Relaxed structures: Ag2Ga2SSe3

Films of Ag2Ga2SSe3 with (100) faces were cut to different thicknesses. Each has the bulk's composition, and bare surfaces. Indices refer to the conventional cell of the ordered crystal (C2). The in-plane lattice was held at the bulk's, and all atoms relaxed.

Ag2Ga2SSe3 (C2), relaxed in HSE06:
{"group": "C2", "cell": {"a": 12.347, "b": 6.004, "c": 5.923, "beta": 117.99}, "sites": [["Ag", "4c", 0.1179, 0.9993, 0.8516], ["Ga", "4c", 0.1233, 0.4853, 0.3779], ["S", "2b", 0, 0.2846, 0.5], ["Se", "2a", 0, 0.7048, 0], ["Se", "4c", 0.2483, 0.2345, 0.2787]]}

Ag2Ga2SSe3 (C2), relaxed in r2SCAN+D3(BJ):
{"group": "C2", "cell": {"a": 12.137, "b": 6.006, "c": 5.83, "beta": 118.37}, "sites": [["Ag", "4c", 0.1105, 0.0132, 0.4139], ["Ga", "4c", 0.1257, 0.5081, 0.8764], ["S", "2b", 0, 0.6993, 0.5], ["Se", "2a", 0, 0.2791, 0], ["Se", "4c", 0.2381, 0.7757, 0.2141]]}

The (100) surface of Ag2Ga2SSe3 (C2), 5.4 Å film, relaxed in HSE06:
8
Lattice="6.0038 0 0 0 5.9227 0 0 0 18.2766" pbc="T T F"
Se 4.234 2.262 6.119
Ag 3.73 4.266 7.533
Ga 5.465 1.807 7.953
S 4.566 0.012 9.138
Se 1.163 2.974 9.138
Ga 5.465 4.14 10.324
Ag 3.73 1.681 10.743
Se 4.234 3.685 12.158

The (100) surface of Ag2Ga2SSe3 (C2), 5.4 Å film, relaxed in PBEsol:
8
Lattice="5.9071 0 0 0 5.7897 0 0 0 18.2766" pbc="T T F"
Se 4.153 2.252 6.132
Ag 3.557 3.985 7.829
Ga 5.425 1.781 7.935
S 4.519 0.012 9.138
Se 1.274 2.907 9.138
Ga 5.425 4.033 10.341
Ag 3.557 1.829 10.447
Se 4.153 3.561 12.144

The (100) surface of Ag2Ga2SSe3 (C2), 5.4 Å film, relaxed in r2SCAN:
8
Lattice="6.0132 0 0 0 5.8848 0 0 0 18.2766" pbc="T T F"
Se 4.237 2.245 6.134
Ag 3.684 4.135 7.688
Ga 5.495 1.799 7.948
S 4.6 0.012 9.138
Se 1.206 2.954 9.138
Ga 5.495 4.11 10.329
Ag 3.684 1.774 10.588
Se 4.237 3.664 12.143

The (100) surface of Ag2Ga2SSe3 (C2), 5.4 Å film, relaxed in r2SCAN+D3(BJ):
8
Lattice="6.0056 0 0 0 5.8294 0 0 0 18.2766" pbc="T T F"
Se 4.25 2.224 6.124
Ag 3.637 4.066 7.721
Ga 5.503 1.775 7.938
S 4.593 0.012 9.138
Se 1.223 2.927 9.138
Ga 5.503 4.078 10.339
Ag 3.637 1.788 10.556
Se 4.25 3.63 12.153

The (100) surface of Ag2Ga2SSe3 (C2), 10.9 Å film, relaxed in HSE06:
16
Lattice="6.0038 0 0 0 5.9227 0 0 0 23.7192" pbc="T T F"
Se 4.222 2.205 6.181
Ag 3.993 4.329 7.473
Ga 5.423 1.802 8.048
Se 1.198 3.08 8.99
S 4.634 5.91 9.218
Ag 2.792 1.449 10.339
Ga 5.945 4.48 10.517
Se 4.379 3.122 11.787
Se 1.377 5.799 11.933
Ga 2.944 4.44 13.202
Ag 5.794 1.548 13.38
S 1.632 3.011 14.502
Se 4.2 5.84 14.729
Ga 2.422 1.196 15.672
Ag 0.991 4.592 16.246
Se 1.22 0.793 17.538

The (100) surface of Ag2Ga2SSe3 (C2), 10.9 Å film, relaxed in PBEsol:
16
Lattice="5.9071 0 0 0 5.7897 0 0 0 23.7192" pbc="T T F"
Se 4.038 2.136 6.215
Ag 3.779 4.095 7.701
Ga 5.307 1.763 8.051
Se 1.256 3.009 8.937
S 4.539 5.748 9.257
Ag 2.832 1.488 10.314
Ga 0.011 4.363 10.522
Se 4.392 2.986 11.823
Se 1.439 5.735 11.897
Ga 2.965 4.357 13.197
Ag 5.785 1.442 13.405
S 1.585 2.973 14.463
Se 4.21 5.711 14.782
Ga 2.354 1.168 15.668
Ag 0.825 4.625 16.018
Se 1.085 0.795 17.504

The (100) surface of Ag2Ga2SSe3 (C2), 10.9 Å film, relaxed in r2SCAN:
16
Lattice="6.0132 0 0 0 5.8848 0 0 0 23.7192" pbc="T T F"
Se 4.169 2.172 6.228
Ag 3.936 4.226 7.625
Ga 5.414 1.791 8.068
Se 1.215 3.065 8.969
S 4.649 5.871 9.268
Ag 2.827 1.489 10.326
Ga 5.994 4.448 10.531
Se 4.434 3.085 11.802
Se 1.428 5.778 11.917
Ga 2.988 4.415 13.189
Ag 5.833 1.489 13.393
S 1.643 2.993 14.451
Se 4.222 5.799 14.75
Ga 2.407 1.188 15.651
Ag 0.929 4.637 16.094
Se 1.162 0.807 17.491

The (100) surface of Ag2Ga2SSe3 (C2), 10.9 Å film, relaxed in r2SCAN+D3(BJ):
16
Lattice="6.0056 0 0 0 5.8294 0 0 0 23.7192" pbc="T T F"
Se 4.142 2.147 6.252
Ag 3.887 4.183 7.681
Ga 5.413 1.779 8.075
Se 1.229 3.054 8.956
S 4.651 5.827 9.3
Ag 2.818 1.494 10.331
Ga 0.002 4.41 10.538
Se 4.449 3.048 11.798
Se 1.446 5.732 11.921
Ga 3.005 4.37 13.182
Ag 5.821 1.456 13.389
S 1.648 2.953 14.42
Se 4.232 5.726 14.763
Ga 2.41 1.171 15.645
Ag 0.884 4.597 16.038
Se 1.139 0.803 17.467

The (100) surface of Ag2Ga2SSe3 (C2), 16.3 Å film, relaxed in HSE06:
24
Lattice="6.0038 0 0 0 5.9227 0 0 0 29.1618" pbc="T T F"
Se 4.227 2.182 6.171
Ag 3.991 4.301 7.468
Ga 5.429 1.775 8.036
Se 1.197 3.048 8.994
S 4.632 5.888 9.207
Ag 2.816 1.443 10.353
Ga 5.933 4.455 10.506
Se 4.383 3.118 11.81
Se 1.39 5.756 11.909
Ga 2.923 4.429 13.232
Ag 5.975 1.631 13.312
Se 4.241 0.024 14.581
S 1.722 2.986 14.581
Ga 2.923 1.543 15.93
Ag 5.975 4.34 15.85
Se 1.39 0.216 17.252
Se 4.383 2.854 17.351
Ga 5.933 1.517 18.656
Ag 2.816 4.528 18.809
S 4.632 0.083 19.955
Se 1.197 2.923 20.168
Ga 5.429 4.196 21.126
Ag 3.991 1.67 21.694
Se 4.227 3.789 22.991

The (100) surface of Ag2Ga2SSe3 (C2), 16.3 Å film, relaxed in PBEsol:
24
Lattice="5.9071 0 0 0 5.7897 0 0 0 29.1618" pbc="T T F"
Se 4.031 2.134 6.196
Ag 3.767 4.088 7.687
Ga 5.302 1.757 8.03
Se 1.248 2.983 8.943
S 4.523 5.747 9.237
Ag 2.793 1.429 10.333
Ga 5.884 4.349 10.501
Se 4.349 2.99 11.799
Se 1.395 5.689 11.912
Ga 2.927 4.344 13.214
Ag 0.014 1.641 13.345
Se 4.278 0.024 14.581
S 1.721 2.919 14.581
Ag 0.014 4.196 15.817
Ga 2.927 1.493 15.948
Se 1.395 0.148 17.249
Se 4.349 2.848 17.363
Ga 5.884 1.489 18.661
Ag 2.793 4.408 18.829
S 4.523 0.091 19.925
Se 1.248 2.854 20.219
Ga 5.302 4.08 21.132
Ag 3.767 1.749 21.475
Se 4.031 3.703 22.965

The (100) surface of Ag2Ga2SSe3 (C2), 16.3 Å film, relaxed in r2SCAN:
24
Lattice="6.0132 0 0 0 5.8848 0 0 0 29.1618" pbc="T T F"
Se 4.161 2.163 6.239
Ag 3.924 4.213 7.641
Ga 5.408 1.778 8.076
Se 1.208 3.039 8.994
S 4.637 5.862 9.279
Ag 2.809 1.456 10.366
Ga 5.97 4.43 10.537
Se 4.412 3.083 11.819
Se 1.407 5.736 11.942
Ga 2.966 4.412 13.229
Ag 6.011 1.666 13.357
Se 4.297 0.024 14.581
S 1.775 2.967 14.581
Ag 6.011 4.267 15.805
Ga 2.966 1.521 15.933
Se 1.407 0.197 17.22
Se 4.412 2.85 17.343
Ga 5.97 1.503 18.625
Ag 2.809 4.477 18.796
S 4.637 0.071 19.883
Se 1.208 2.894 20.168
Ga 5.408 4.155 21.085
Ag 3.924 1.72 21.521
Se 4.161 3.771 22.923

The (100) surface of Ag2Ga2SSe3 (C2), 16.3 Å film, relaxed in r2SCAN+D3(BJ):
24
Lattice="6.0056 0 0 0 5.8294 0 0 0 29.1618" pbc="T T F"
Se 4.133 2.161 6.288
Ag 3.875 4.194 7.718
Ga 5.405 1.791 8.108
Se 1.225 3.045 9.009
S 4.635 0.011 9.334
Ag 2.772 1.446 10.403
Ga 5.979 4.411 10.565
Se 4.411 3.058 11.815
Se 1.394 5.706 11.995
Ga 2.988 4.389 13.226
Ag 5.996 1.723 13.404
Se 4.331 0.024 14.581
S 1.825 2.939 14.581
Ag 5.996 4.154 15.757
Ga 2.988 1.488 15.936
Se 1.394 0.171 17.167
Se 4.411 2.819 17.346
Ga 5.979 1.467 18.597
Ag 2.772 4.431 18.759
S 4.635 0.037 19.828
Se 1.225 2.832 20.152
Ga 5.405 4.087 21.053
Ag 3.875 1.683 21.444
Se 4.133 3.717 22.874
